Relaxed structures: InSn

In InSn, every In atom was replaced by Mg, Zn or Cd. Each began in the structure of InSn, and the atoms and the lattice relaxed within its symmetry.

InSn (Pm-3m), relaxed in r2SCAN+SOC (our DFT code):
{"group": "Pm-3m", "cell": {"a": 3.777}, "sites": [["In", "1a", 0, 0, 0], ["Sn", "1b", 0.5, 0.5, 0.5]]}

MgSn (Pm-3m), relaxed in r2SCAN (our DFT code):
{"group": "Pm-3m", "cell": {"a": 3.625}, "sites": [["Mg", "1a", 0, 0, 0], ["Sn", "1b", 0.5, 0.5, 0.5]]}

MgSn (Pm-3m), relaxed in vdW-DF3-opt2 (Quantum ESPRESSO):
{"group": "Pm-3m", "cell": {"a": 3.635}, "sites": [["Mg", "1a", 0, 0, 0], ["Sn", "1b", 0.5, 0.5, 0.5]]}

MgSn (Pm-3m), relaxed in r2SCAN+SOC (our DFT code):
{"group": "Pm-3m", "cell": {"a": 3.622}, "sites": [["Mg", "1a", 0, 0, 0], ["Sn", "1b", 0.5, 0.5, 0.5]]}

ZnSn (Pm-3m), relaxed in r2SCAN (our DFT code):
{"group": "Pm-3m", "cell": {"a": 3.495}, "sites": [["Sn", "1b", 0.5, 0.5, 0.5], ["Zn", "1a", 0, 0, 0]]}

ZnSn (Pm-3m), relaxed in PBEsol (our DFT code):
{"group": "Pm-3m", "cell": {"a": 3.469}, "sites": [["Sn", "1b", 0.5, 0.5, 0.5], ["Zn", "1a", 0, 0, 0]]}

ZnSn (Pm-3m), relaxed in vdW-DF3-opt2 (Quantum ESPRESSO):
{"group": "Pm-3m", "cell": {"a": 3.514}, "sites": [["Sn", "1b", 0.5, 0.5, 0.5], ["Zn", "1a", 0, 0, 0]]}

ZnSn (Pm-3m), relaxed in r2SCAN+SOC (our DFT code):
{"group": "Pm-3m", "cell": {"a": 3.494}, "sites": [["Sn", "1b", 0.5, 0.5, 0.5], ["Zn", "1a", 0, 0, 0]]}

CdSn (Pm-3m), unstable to distortion according to a learned potential, relaxed in r2SCAN+SOC (our DFT code):
{"group": "Pm-3m", "cell": {"a": 3.693}, "sites": [["Cd", "1a", 0, 0, 0], ["Sn", "1b", 0.5, 0.5, 0.5]]}

MgSn (Pm-3m), held on the lattice of InSn, relaxed in r2SCAN (our DFT code):
{"group": "Pm-3m", "cell": {"a": 3.778}, "sites": [["Mg", "1a", 0, 0, 0], ["Sn", "1b", 0.5, 0.5, 0.5]]}

MgSn (Pm-3m), held on the lattice of InSn, relaxed in PBEsol (our DFT code):
{"group": "Pm-3m", "cell": {"a": 3.738}, "sites": [["Mg", "1a", 0, 0, 0], ["Sn", "1b", 0.5, 0.5, 0.5]]}

MgSn (Pm-3m), held on the lattice of InSn, relaxed in vdW-DF3-opt2 (Quantum ESPRESSO):
{"group": "Pm-3m", "cell": {"a": 3.778}, "sites": [["Mg", "1a", 0, 0, 0], ["Sn", "1b", 0.5, 0.5, 0.5]]}

MgSn (Pm-3m), held on the lattice of InSn, relaxed in r2SCAN+SOC (our DFT code):
{"group": "Pm-3m", "cell": {"a": 3.777}, "sites": [["Mg", "1a", 0, 0, 0], ["Sn", "1b", 0.5, 0.5, 0.5]]}
